Relaxed structures: ZrTiPt2Si2

In ZrTiPt2Si2, every Pt atom was replaced by Ni or Pd. Each began in the structure of ZrTiPt2Si2, and the atoms and the lattice relaxed within its symmetry.

ZrTiPt2Si2 (R3m), relaxed in PBEsol (Quantum ESPRESSO):
{"group": "R3m", "cell": {"a": 4.203, "c": 20.712}, "sites": [["Pt", "3a", 0, 0, 0.3722], ["Pt", "3a", 0, 0, 0.879], ["Si", "3a", 0, 0, 0.2521], ["Si", "3a", 0, 0, 0.7469], ["Ti", "3a", 0, 0, 0.0001], ["Zr", "3a", 0, 0, 0.4996]]}

ZrTiPt2Si2 (R3m), relaxed in LDA (GPAW):
{"group": "R3m", "cell": {"a": 4.178, "c": 20.575}, "sites": [["Pt", "3a", 0, 0, 0.1212], ["Pt", "3a", 0, 0, 0.6277], ["Si", "3a", 0, 0, 0.253], ["Si", "3a", 0, 0, 0.7479], ["Ti", "3a", 0, 0, 0.9999], ["Zr", "3a", 0, 0, 0.5003]]}

ZrTiPt2Si2 (R3m), relaxed in LAK (VASP):
{"group": "R3m", "cell": {"a": 4.254, "c": 20.98}, "sites": [["Pt", "3a", 0, 0, 0.1205], ["Pt", "3a", 0, 0, 0.6281], ["Si", "3a", 0, 0, 0.2534], ["Si", "3a", 0, 0, 0.7478], ["Ti", "3a", 0, 0, 0], ["Zr", "3a", 0, 0, 0.5002]]}

ZrTiPt2Si2 (R3m), relaxed in OFR2 (VASP):
{"group": "R3m", "cell": {"a": 4.213, "c": 20.76}, "sites": [["Pt", "3a", 0, 0, 0.3722], ["Pt", "3a", 0, 0, 0.8791], ["Si", "3a", 0, 0, 0.2521], ["Si", "3a", 0, 0, 0.7469], ["Ti", "3a", 0, 0, 0], ["Zr", "3a", 0, 0, 0.4997]]}

ZrTiPt2Si2 (R3m), relaxed in HSEsol (VASP):
{"group": "R3m", "cell": {"a": 4.19, "c": 20.631}, "sites": [["Pt", "3a", 0, 0, 0.3721], ["Pt", "3a", 0, 0, 0.8792], ["Si", "3a", 0, 0, 0.252], ["Si", "3a", 0, 0, 0.747], ["Ti", "3a", 0, 0, 0.9999], ["Zr", "3a", 0, 0, 0.4998]]}

ZrTiNi2Si2 (R3m), relaxed in PBEsol (Quantum ESPRESSO):
{"group": "R3m", "cell": {"a": 3.981, "c": 19.635}, "sites": [["Ni", "3a", 0, 0, 0.3724], ["Ni", "3a", 0, 0, 0.8791], ["Si", "3a", 0, 0, 0.2532], ["Si", "3a", 0, 0, 0.7458], ["Ti", "3a", 0, 0, 0.9997], ["Zr", "3a", 0, 0, 0.4998]]}

ZrTiNi2Si2 (R3m), relaxed in r2SCAN (VASP):
{"group": "R3m", "cell": {"a": 4.001, "c": 19.742}, "sites": [["Ni", "3a", 0, 0, 0.3723], ["Ni", "3a", 0, 0, 0.8793], ["Si", "3a", 0, 0, 0.2533], ["Si", "3a", 0, 0, 0.7456], ["Ti", "3a", 0, 0, 0.9996], ["Zr", "3a", 0, 0, 0.5]]}

ZrTiNi2Si2 (R3m), relaxed in LDA (GPAW):
{"group": "R3m", "cell": {"a": 3.947, "c": 19.462}, "sites": [["Ni", "3a", 0, 0, 0.1211], ["Ni", "3a", 0, 0, 0.6275], ["Si", "3a", 0, 0, 0.2542], ["Si", "3a", 0, 0, 0.7468], ["Ti", "3a", 0, 0, 0.0003], ["Zr", "3a", 0, 0, 0.5001]]}

ZrTiNi2Si2 (R3m), relaxed in LAK (VASP):
{"group": "R3m", "cell": {"a": 4.043, "c": 19.948}, "sites": [["Ni", "3a", 0, 0, 0.1205], ["Ni", "3a", 0, 0, 0.6278], ["Si", "3a", 0, 0, 0.2544], ["Si", "3a", 0, 0, 0.7468], ["Ti", "3a", 0, 0, 0.0004], ["Zr", "3a", 0, 0, 0.5001]]}

ZrTiNi2Si2 (R3m), relaxed in OFR2 (VASP):
{"group": "R3m", "cell": {"a": 3.988, "c": 19.675}, "sites": [["Ni", "3a", 0, 0, 0.1208], ["Ni", "3a", 0, 0, 0.6277], ["Si", "3a", 0, 0, 0.2543], ["Si", "3a", 0, 0, 0.7468], ["Ti", "3a", 0, 0, 0.0004], ["Zr", "3a", 0, 0, 0.5001]]}

ZrTiPd2Si2 (R3m), relaxed in PBEsol (Quantum ESPRESSO):
{"group": "R3m", "cell": {"a": 4.186, "c": 20.58}, "sites": [["Pd", "3a", 0, 0, 0.3724], ["Pd", "3a", 0, 0, 0.8786], ["Si", "3a", 0, 0, 0.252], ["Si", "3a", 0, 0, 0.7473], ["Ti", "3a", 0, 0, 0.0002], ["Zr", "3a", 0, 0, 0.4996]]}

ZrTiPd2Si2 (R3m), relaxed in r2SCAN (VASP):
{"group": "R3m", "cell": {"a": 4.214, "c": 20.719}, "sites": [["Pd", "3a", 0, 0, 0.1213], ["Pd", "3a", 0, 0, 0.6277], ["Si", "3a", 0, 0, 0.2528], ["Si", "3a", 0, 0, 0.748], ["Ti", "3a", 0, 0, 0.9999], ["Zr", "3a", 0, 0, 0.5003]]}

ZrTiPd2Si2 (R3m), relaxed in LDA (GPAW):
{"group": "R3m", "cell": {"a": 4.155, "c": 20.43}, "sites": [["Pd", "3a", 0, 0, 0.3725], ["Pd", "3a", 0, 0, 0.8785], ["Si", "3a", 0, 0, 0.2521], ["Si", "3a", 0, 0, 0.7472], ["Ti", "3a", 0, 0, 0.0002], ["Zr", "3a", 0, 0, 0.4996]]}

ZrTiPd2Si2 (R3m), relaxed in LAK (VASP):
{"group": "R3m", "cell": {"a": 4.259, "c": 20.931}, "sites": [["Pd", "3a", 0, 0, 0.121], ["Pd", "3a", 0, 0, 0.628], ["Si", "3a", 0, 0, 0.2527], ["Si", "3a", 0, 0, 0.7483], ["Ti", "3a", 0, 0, 0.9997], ["Zr", "3a", 0, 0, 0.5003]]}

ZrTiPd2Si2 (R3m), relaxed in OFR2 (VASP):
{"group": "R3m", "cell": {"a": 4.193, "c": 20.619}, "sites": [["Pd", "3a", 0, 0, 0.1213], ["Pd", "3a", 0, 0, 0.6277], ["Si", "3a", 0, 0, 0.2528], ["Si", "3a", 0, 0, 0.748], ["Ti", "3a", 0, 0, 0.9999], ["Zr", "3a", 0, 0, 0.5003]]}

ZrTiPd2Si2 (R3m), relaxed in HSEsol (VASP):
{"group": "R3m", "cell": {"a": 4.17, "c": 20.498}, "sites": [["Pd", "3a", 0, 0, 0.3722], ["Pd", "3a", 0, 0, 0.8788], ["Si", "3a", 0, 0, 0.252], ["Si", "3a", 0, 0, 0.7472], ["Ti", "3a", 0, 0, 0], ["Zr", "3a", 0, 0, 0.4997]]}

ZrTiNi2Si2 (R3m), held on the lattice of ZrTiPt2Si2, relaxed in HSE06 (VASP):
{"group": "R3m", "cell": {"a": 4.213, "c": 20.752}, "sites": [["Ni", "3a", 0, 0, 0.12], ["Ni", "3a", 0, 0, 0.6282], ["Si", "3a", 0, 0, 0.2548], ["Si", "3a", 0, 0, 0.7466], ["Ti", "3a", 0, 0, 0.0011], ["Zr", "3a", 0, 0, 0.4993]]}

ZrTiNi2Si2 (R3m), held on the lattice of ZrTiPt2Si2, relaxed in PBEsol (Quantum ESPRESSO):
{"group": "R3m", "cell": {"a": 4.203, "c": 20.712}, "sites": [["Ni", "3a", 0, 0, 0.1203], ["Ni", "3a", 0, 0, 0.6279], ["Si", "3a", 0, 0, 0.2547], ["Si", "3a", 0, 0, 0.7468], ["Ti", "3a", 0, 0, 0.0008], ["Zr", "3a", 0, 0, 0.4995]]}

ZrTiNi2Si2 (R3m), held on the lattice of ZrTiPt2Si2, relaxed in r2SCAN (VASP):
{"group": "R3m", "cell": {"a": 4.229, "c": 20.847}, "sites": [["Ni", "3a", 0, 0, 0.3719], ["Ni", "3a", 0, 0, 0.8801], ["Si", "3a", 0, 0, 0.2533], ["Si", "3a", 0, 0, 0.7451], ["Ti", "3a", 0, 0, 0.999], ["Zr", "3a", 0, 0, 0.5006]]}

ZrTiNi2Si2 (R3m), held on the lattice of ZrTiPt2Si2, relaxed in LDA (GPAW):
{"group": "R3m", "cell": {"a": 4.178, "c": 20.575}, "sites": [["Ni", "3a", 0, 0, 0.1203], ["Ni", "3a", 0, 0, 0.6278], ["Si", "3a", 0, 0, 0.2548], ["Si", "3a", 0, 0, 0.7467], ["Ti", "3a", 0, 0, 0.0009], ["Zr", "3a", 0, 0, 0.4995]]}

ZrTiNi2Si2 (R3m), held on the lattice of ZrTiPt2Si2, relaxed in LAK (VASP):
{"group": "R3m", "cell": {"a": 4.254, "c": 20.981}, "sites": [["Ni", "3a", 0, 0, 0.3716], ["Ni", "3a", 0, 0, 0.8804], ["Si", "3a", 0, 0, 0.2532], ["Si", "3a", 0, 0, 0.7452], ["Ti", "3a", 0, 0, 0.9991], ["Zr", "3a", 0, 0, 0.5006]]}

ZrTiNi2Si2 (R3m), held on the lattice of ZrTiPt2Si2, relaxed in OFR2 (VASP):
{"group": "R3m", "cell": {"a": 4.213, "c": 20.76}, "sites": [["Ni", "3a", 0, 0, 0.372], ["Ni", "3a", 0, 0, 0.8799], ["Si", "3a", 0, 0, 0.2533], ["Si", "3a", 0, 0, 0.7452], ["Ti", "3a", 0, 0, 0.9991], ["Zr", "3a", 0, 0, 0.5006]]}
